Orthorhombic Tl2MnAlF7 from first principles

The starting structure is that of Na2NiAlF7 (Imma), with Ni replaced by Mn, and Na replaced by Tl.

VASP relaxed the atoms and the lattice in PBE+U, with PBE PAW potentials (F, Al, Mn_pv, Tl_d), a 520 eV cutoff, Gaussian smearing of 0.05 eV, U = 3.9 eV on Mn d and 4×4×4 k-points along the computed cell's own vectors. r2SCAN was run once at that geometry, with no U, from the same starting spins. The spins are collinear and spin–orbit coupling is left out, so no moment has an orbital part. An atom's moment is the part within a sphere round it, so the atoms' moments needn't add up to the cell's. In a test, such moments on V to Ni lay typically 0.2 to 0.4 μB from measured ordered moments. In a test, a search of spin orders like the one below ended with antiparallel spins for three in four known antiferromagnets, and with parallel ones for seven in eight ferromagnets.

Computing times, on virtual CPUs of a shared Intel Xeon server
Method | k-points | Work | Runs | Total CPU time
PBE+U (VASP) | 4×4×4 | 1 cell of 22 atoms, relaxed | 5 | 3.5 h
r2SCAN (VASP) | 4×4×4 | 1 cell of 22 atoms, fixed geometry | 1 | 1.7 h
A total includes any relaxation, mostly from another method's geometry, and further runs for band edges, spin states, other properties or references, whose cells and meshes can differ.

The PBE+U formation energy is against the pure elements, each relaxed by the same method but with no U on Mn. It includes the fitted corrections of Wang et al. (2021) that the Materials Project uses: −0.462 eV for each F and −1.668 eV for each Mn. In a test on known compounds, such values lay typically 0.05 eV per atom from measured enthalpies, and over 0.18 in one case of ten. It doesn't show whether the crystal is stable against other compounds.

The crystal is orthorhombic (Imma). Its 22-atom cell in fractional coordinates:
a, b, c = 7.843, 7.843, 7.843 Å; α, β, γ = 120.06°, 93.41°, 116.09°
F 0.5326 0.256 0.9391
F 0.1831 0.4065 0.4391
F 0.6068 0.8568 0.75
F 0.1108 0.6912 0.4196
F 0.5326 0.5935 0.2766
F 0.2284 0.3088 0.9196
F 0.3932 0.1432 0.25
F 0.8892 0.3088 0.5804
F 0.7716 0.6912 0.0804
F 0.4674 0.4065 0.7234
F 0.1831 0.744 0.7766
F 0.4674 0.744 0.0609
F 0.8169 0.5935 0.5609
F 0.8169 0.256 0.2234
Al 0.5 0.5 0
Al 0 0.5 0.5
Mn 0.5 0 0
Mn 0.5 0.5 0.5
Tl 0 0 0.5
Tl 0 0.5 0
Tl 0 0 0
Tl 0.5 0 0.5

Spin moments in μB, in the same order of atoms:
PBE+U: 0.02 −0.02 0.00 0.00 −0.02 0.00 0.00 0.00 0.00 −0.02 0.02 0.02 −0.02 0.02 0.00 0.00 4.69 −4.69 0.00 0.00 0.00 0.00
r2SCAN: 0.02 −0.02 0.00 0.00 −0.02 0.00 0.00 0.00 0.00 −0.02 0.02 0.02 −0.02 0.02 0.00 0.00 4.64 −4.64 0.00 0.00 0.00 0.00

Property | Method and value
Net spin moment of the 22-atom cell | PBE+U gives 0.00 μB, r2SCAN gives 0.00 μB
Formation energy | PBE+U gives −2.989 eV/atom
Volume | PBE+U gives 15.91 Å³ per atom

In PBE+U the state given has antiparallel spins that cancel, and a gap at the computed k-points. Its spins started with sizes of 5 μB on Mn. The crystal was first relaxed from a start with parallel spins, and one other pattern of signs was then tried at that geometry. That lay 4 meV per atom of Mn below the first state, so it was relaxed in its turn and is the one given. The first had parallel spins, with a net moment of 10.00 μB for this cell. So small a difference leaves the true order open. The relaxation kept the symmetry of the atoms and their starting spins. Any distortions of under 0.02 Å were then averaged out.